Relaxed structures: GeSi3

Shear strain was applied to GeSi3 between [100] and [001]. The strain is the decrease of the right angle between them, in hundredths of a radian. Indices refer to the conventional cell of the ordered crystal (P-4m2). On the cubic axes of the simpler crystal in which Si and Ge aren't told apart, [001] is of the type <100> and [100] is of the type <110>. Only the atoms relaxed in the strained cells.

GeSi3 (P-4m2), relaxed in OFR2 (VASP):
{"group": "P-4m2", "cell": {"a": 3.874, "c": 5.472}, "sites": [["Ge", "1b", 0.5, 0.5, 0], ["Si", "1d", 0, 0, 0.5], ["Si", "2g", 0, 0.5, 0.7451]]}

GeSi3 (P-4m2), +1.5% shear strain between [100] and [001], relaxed in r2SCAN (VASP):
{"group": "Pm", "cell": {"a": 3.883, "b": 3.883, "c": 5.489, "beta": 90.86}, "sites": [["Ge", "1b", 0.4981, 0.5, 0], ["Si", "1a", 0.5017, 0, 0.745], ["Si", "1a", 0.9992, 0, 0.5], ["Si", "1b", 0.001, 0.5, 0.2551]]}

GeSi3 (P-4m2), +1.5% shear strain between [100] and [001], relaxed in PBEsol (Quantum ESPRESSO):
{"group": "Pm", "cell": {"a": 3.879, "b": 3.879, "c": 5.48, "beta": 90.86}, "sites": [["Ge", "1b", 0.4982, 0.5, 0], ["Si", "1a", 0.5016, 0, 0.7448], ["Si", "1a", 0.9989, 0, 0.5], ["Si", "1b", 0.0012, 0.5, 0.2552]]}

GeSi3 (P-4m2), +1.5% shear strain between [100] and [001], relaxed in OFR2 (VASP):
{"group": "Pm", "cell": {"a": 3.874, "b": 3.874, "c": 5.473, "beta": 90.86}, "sites": [["Ge", "1b", 0.498, 0.5, 0], ["Si", "1a", 0.5017, 0, 0.7451], ["Si", "1a", 0.9992, 0, 0.5], ["Si", "1b", 0.001, 0.5, 0.255]]}

GeSi3 (P-4m2), +3% shear strain between [100] and [001], relaxed in r2SCAN (VASP):
{"group": "Pm", "cell": {"a": 3.884, "b": 3.883, "c": 5.489, "beta": 91.72}, "sites": [["Ge", "1b", 0.4964, 0.5, 0.9999], ["Si", "1a", 0.5033, 0, 0.745], ["Si", "1a", 0.9983, 0, 0.4999], ["Si", "1b", 0.0021, 0.5, 0.2552]]}

GeSi3 (P-4m2), +3% shear strain between [100] and [001], relaxed in PBEsol (Quantum ESPRESSO):
{"group": "Pm", "cell": {"a": 3.879, "b": 3.879, "c": 5.48, "beta": 91.72}, "sites": [["Ge", "1b", 0.4964, 0.5, 0.9999], ["Si", "1a", 0.5033, 0, 0.7449], ["Si", "1a", 0.9979, 0, 0.4999], ["Si", "1b", 0.0024, 0.5, 0.2553]]}

GeSi3 (P-4m2), +3% shear strain between [100] and [001], relaxed in OFR2 (VASP):
{"group": "Pm", "cell": {"a": 3.874, "b": 3.874, "c": 5.473, "beta": 91.72}, "sites": [["Ge", "1b", 0.4961, 0.5, 0.9999], ["Si", "1a", 0.5035, 0, 0.7451], ["Si", "1a", 0.9983, 0, 0.4999], ["Si", "1b", 0.0021, 0.5, 0.255]]}

GeSi3 (P-4m2), +4.5% shear strain between [100] and [001], relaxed in r2SCAN (VASP):
{"group": "Pm", "cell": {"a": 3.884, "b": 3.883, "c": 5.49, "beta": 92.58}, "sites": [["Ge", "1b", 0.4947, 0.5, 0.9998], ["Si", "1a", 0.5048, 0, 0.7451], ["Si", "1a", 0.9973, 0, 0.4998], ["Si", "1b", 0.0032, 0.5, 0.2553]]}

GeSi3 (P-4m2), +4.5% shear strain between [100] and [001], relaxed in PBEsol (Quantum ESPRESSO):
{"group": "Pm", "cell": {"a": 3.88, "b": 3.879, "c": 5.481, "beta": 92.58}, "sites": [["Ge", "1b", 0.4946, 0.5, 0.9997], ["Si", "1a", 0.505, 0, 0.7449], ["Si", "1a", 0.9965, 0, 0.4998], ["Si", "1b", 0.0039, 0.5, 0.2556]]}

GeSi3 (P-4m2), +4.5% shear strain between [100] and [001], relaxed in OFR2 (VASP):
{"group": "Pm", "cell": {"a": 3.875, "b": 3.874, "c": 5.474, "beta": 92.58}, "sites": [["Ge", "1b", 0.4944, 0.5, 0.9997], ["Si", "1a", 0.5051, 0, 0.7452], ["Si", "1a", 0.9973, 0, 0.4999], ["Si", "1b", 0.0032, 0.5, 0.2552]]}
